Relaxed structures: Mo2S3Te

Biaxial strain was applied to Mo2S3Te in the (0001) plane. Positive strain is tensile. Indices refer to the conventional cell of the ordered crystal (P-6m2). The atoms and the rest of the lattice relaxed, so that the only stress is the imposed one.

Mo2S3Te (P-6m2), -2% biaxial strain in the (0001) plane, relaxed in PBE+D3(BJ) (VASP):
{"group": "P-6m2", "cell": {"a": 3.163, "c": 25.191}, "sites": [["Mo", "1c", "1/3", "2/3", 0], ["Mo", "1d", "1/3", "2/3", 0.5], ["Mo", "2g", 0, 0, 0.239], ["S", "2g", 0, 0, 0.062], ["S", "2h", "1/3", "2/3", 0.177], ["S", "2h", "1/3", "2/3", 0.3011], ["Te", "2g", 0, 0, 0.4217]]}

Mo2S3Te (P-6m2), -1% biaxial strain in the (0001) plane, relaxed in PBE+D3(BJ) (VASP):
{"group": "P-6m2", "cell": {"a": 3.195, "c": 25.092}, "sites": [["Mo", "1c", "1/3", "2/3", 0], ["Mo", "1d", "1/3", "2/3", 0.5], ["Mo", "2g", 0, 0, 0.2392], ["S", "2g", 0, 0, 0.0618], ["S", "2h", "1/3", "2/3", 0.1774], ["S", "2h", "1/3", "2/3", 0.3011], ["Te", "2g", 0, 0, 0.422]]}

Mo2S3Te (P-6m2), +1% biaxial strain in the (0001) plane, relaxed in PBE+D3(BJ) (VASP):
{"group": "P-6m2", "cell": {"a": 3.259, "c": 24.889}, "sites": [["Mo", "1c", "1/3", "2/3", 0], ["Mo", "1d", "1/3", "2/3", 0.5], ["Mo", "2g", 0, 0, 0.2396], ["S", "2g", 0, 0, 0.0615], ["S", "2h", "1/3", "2/3", 0.1782], ["S", "2h", "1/3", "2/3", 0.3012], ["Te", "2g", 0, 0, 0.423]]}

Mo2S3Te (P-6m2), +2% biaxial strain in the (0001) plane, relaxed in PBE+D3(BJ) (VASP):
{"group": "P-6m2", "cell": {"a": 3.292, "c": 24.803}, "sites": [["Mo", "1c", "1/3", "2/3", 0], ["Mo", "1d", "1/3", "2/3", 0.5], ["Mo", "2g", 0, 0, 0.2397], ["S", "2g", 0, 0, 0.0613], ["S", "2h", "1/3", "2/3", 0.1785], ["S", "2h", "1/3", "2/3", 0.3011], ["Te", "2g", 0, 0, 0.4232]]}

Mo2S3Te (P-6m2), +2% biaxial strain in the (0001) plane, other dimensions held, relaxed in PBE+D3(BJ) (VASP):
{"group": "P-6m2", "cell": {"a": 3.292, "c": 24.974}, "sites": [["Mo", "1c", "1/3", "2/3", 0], ["Mo", "1d", "1/3", "2/3", 0.5], ["Mo", "2g", 0, 0, 0.2399], ["S", "2g", 0, 0, 0.0609], ["S", "2h", "1/3", "2/3", 0.179], ["S", "2h", "1/3", "2/3", 0.3009], ["Te", "2g", 0, 0, 0.4237]]}
